Relaxed structures: Mg3Zn2O5

One point defect at a time was put into Mg3Zn2O5: O vacancy (next to 2 Mg and 4 Zn); O vacancy (next to 3 Mg and 3 Zn); Zn vacancy. The perfect cell has 30 atoms. Its lattice was held, and the atoms relaxed.

A neutral O vacancy (next to 2 Mg and 4 Zn) in Mg3Zn2O5 (C2/m), 30-atom cell, relaxed in PBE (VASP):
{"group": "C2/m", "cell": {"a": 10.054, "b": 9.094, "c": 7.416, "beta": 119.54}, "sites": [["Mg", "2b", 0, 0.5, 0], ["Mg", "4g", 0, 0.1688, 0], ["Mg", "4i", 0.205, 0.5, 0.8111], ["Mg", "8j", 0.1956, 0.1675, 0.7944], ["O", "4h", 0, 0.1659, 0.5], ["O", "4i", 0.1003, 0, 0.9017], ["O", "4i", 0.2018, 0.5, 0.2924], ["O", "8j", 0.1023, 0.3342, 0.9035], ["O", "8j", 0.2018, 0.1665, 0.294], ["Zn", "4i", 0.1021, 0, 0.3971], ["Zn", "8j", 0.0961, 0.3452, 0.4069]]}

A neutral O vacancy (next to 3 Mg and 3 Zn) in Mg3Zn2O5 (C2/m), 30-atom cell, relaxed in PBE (VASP):
29
Lattice="5.0272 -4.547 -0.0001 5.0272 4.547 -0.0001 -3.6562 0 6.4518" pbc="T T T"
Mg 5.079 3.031 0.093
O 3.672 -1.516 0.615
O 8.687 -0.021 0.555
O 3.66 1.536 0.555
Mg 7.358 -1.516 1.279
Mg 2.351 -0.004 1.336
Mg 7.378 1.52 1.335
O 6.005 0.029 1.839
O 0.978 1.486 1.839
O 0.985 -1.516 1.918
Zn -0.428 0.014 2.577
Zn 4.599 1.501 2.577
Zn 4.657 -1.516 2.687
O 3.236 -3.031 3.226
O 3.236 0 3.226
O 3.276 3.031 3.174
Zn 1.824 -1.516 3.869
Zn 6.65 -0.207 3.929
Zn 1.623 1.723 3.929
O 0.433 0.017 4.557
O 5.461 1.499 4.557
Mg -0.941 -1.516 5.136
Mg 3.995 0.089 5.15
Mg -1.032 1.426 5.151
O 2.784 -1.516 5.788
O -2.293 -0.032 5.828
O 2.734 1.548 5.828
Mg 1.364 -3.034 6.448
Mg 1.364 0.003 6.448

A neutral Zn vacancy in Mg3Zn2O5 (C2/m), 30-atom cell, spin-polarized, relaxed in PBE (VASP):
29
Lattice="5.0272 -4.547 -0.0001 5.0272 4.547 -0.0001 -3.6562 0 6.4518" pbc="T T T"
Mg 5.019 -2.997 0.045
Mg 5.019 -0.034 0.045
Mg 5.043 3.031 0.039
O 3.608 -1.516 0.512
O 8.697 0.007 0.637
O 3.67 1.509 0.637
Mg 7.295 -1.516 1.33
Mg 2.383 -0.042 1.322
Mg 7.41 1.557 1.322
O 0.966 -1.516 1.915
O 6.056 0.095 1.868
O 1.028 1.421 1.868
Zn -0.414 0.085 2.555
Zn 4.613 1.431 2.555
O 3.214 3.031 3.203
O 3.099 -3.137 3.297
O 3.099 0.106 3.297
Zn 1.843 -1.516 3.858
Zn 6.758 -0.042 3.852
Zn 1.731 1.558 3.852
O 0.408 0.005 4.531
O 5.435 1.51 4.53
O 5.527 -1.516 4.638
Mg -0.957 -1.516 5.123
Mg 4.08 -0.011 5.128
Mg -0.947 1.527 5.128
O 2.754 -1.516 5.828
O -2.3 0.01 5.808
O 2.727 1.506 5.808
